Relaxed structures: NiCu

In NiCu, every Cu atom was replaced by Al or Ru. Each began in the structure of NiCu, and the atoms and the lattice relaxed within its symmetry.

NiCu (R-3m), relaxed in optB88-vdW (VASP):
{"group": "R-3m", "cell": {"a": 2.509, "c": 12.39}, "sites": [["Cu", "3a", 0, 0, 0], ["Ni", "3b", 0, 0, 0.5]]}

NiRu (R-3m), relaxed in optB88-vdW (VASP):
{"group": "R-3m", "cell": {"a": 2.618, "c": 12.592}, "sites": [["Ni", "3b", 0, 0, 0.5], ["Ru", "3a", 0, 0, 0]]}

NiRu (R-3m), held on the lattice of NiCu, spin-polarized, relaxed in PBEsol (our DFT code):
{"group": "R-3m", "cell": {"a": 2.471, "c": 12.196}, "sites": [["Ni", "3b", 0, 0, 0.5], ["Ru", "3a", 0, 0, 0]]}

NiRu (R-3m), held on the lattice of NiCu, spin-polarized, relaxed in optB88-vdW (VASP):
{"group": "R-3m", "cell": {"a": 2.509, "c": 12.39}, "sites": [["Ni", "3b", 0, 0, 0.5], ["Ru", "3a", 0, 0, 0]]}

NiRu (R-3m), held on the lattice of NiCu, spin-polarized, relaxed in r2SCAN (our DFT code):
{"group": "R-3m", "cell": {"a": 2.478, "c": 12.235}, "sites": [["Ni", "3b", 0, 0, 0.5], ["Ru", "3a", 0, 0, 0]]}
